Computed properties of Sn2SiGeS4Se4 (P1)

This crystal was built from SnGeS2Se2 (Cm; itself made from SnSSe by substitution) by replacing 50% of the Ge by Si in an ordered pattern.

Method
VASP relaxed the cell in HSE06+D3, with PBE PAW potentials (Si, S, Ge_d, Se, Sn_d), a 500 eV cutoff, Gaussian smearing of 0.02 eV, 25% exact exchange screened at 0.2 1/Å, and energies, forces and stresses corrected to twice the k-points along each axis by r2SCAN's change. A copy was also relaxed with r2SCAN+D3(BJ) (VASP).

Computing times, on virtual CPUs of a shared Intel Xeon server
Method | k-points | One run
HSE06+D3 (VASP) | 3×3×2 | 7.3 min on 16 CPUs
r2SCAN+D3(BJ) (VASP) | 5×5×4 | 5.3 min on 4 CPUs
SCAN (VASP) | 5×5×4 | 17 min on 2 CPUs
One run is the wall time to compute the 12-atom cell from scratch, at fixed geometry with those k-points, plus any analysis of its bands, orbitals and charges, which differs between methods. Semilocal runs correct the energies, forces and stresses of HSE06+D3 (VASP) for a coarse k-mesh, and a single run's time leaves them out.

The formation energy's elemental references include the S8 molecule. HSE06+D3 (VASP): In tests on layered crystals, this functional mostly had a layer's own lattice within 1%, but put the layers 2 to 3% too far apart. The HSE06+D3 k-mesh is coarse, which can put its gap about 0.05 eV off.

Structure
Triclinic, P1 (No. 1), with a = 7.114 Å, b = 7.161 Å, c = 7.170 Å, α = 104.4°, β = 119.7°, γ = 104.6°
S (0.301, 0.354, 0.076), (0.301, 0.834, 0.076), (0.756, 0.820, 0.524), (0.766, 0.324, 0.529)
Si (0.337, 0.666, 0.328)
Ge (0.337, 0.168, 0.336)
Se (0.365, 0.983, 0.601), (0.365, 0.500, 0.601), (0.901, 0.510, 0.139), (0.892, 0.006, 0.133)
Sn (0.839, 0.666, 0.828), (0.839, 0.167, 0.828)

Properties
Property | HSE06+D3 | r2SCAN+D3(BJ)
Band gap (eV) | 1.04 | 0.57
Formation energy (eV/atom) | n/a | −0.404
Volume per atom (Å³) | 22.92 | 22.57

In HSE06+D3 the gap is indirect. Rev-vdW-DF2 in the program VASP disagrees on the band gap, giving 0.21 eV. LDA in the program GPAW disagrees on the band gap, giving 0.24 eV.

Stability
At 0 K, the machine-learned potential MACE-MPA-0+D3(BJ) finds no imaginary vibration at the zone centre.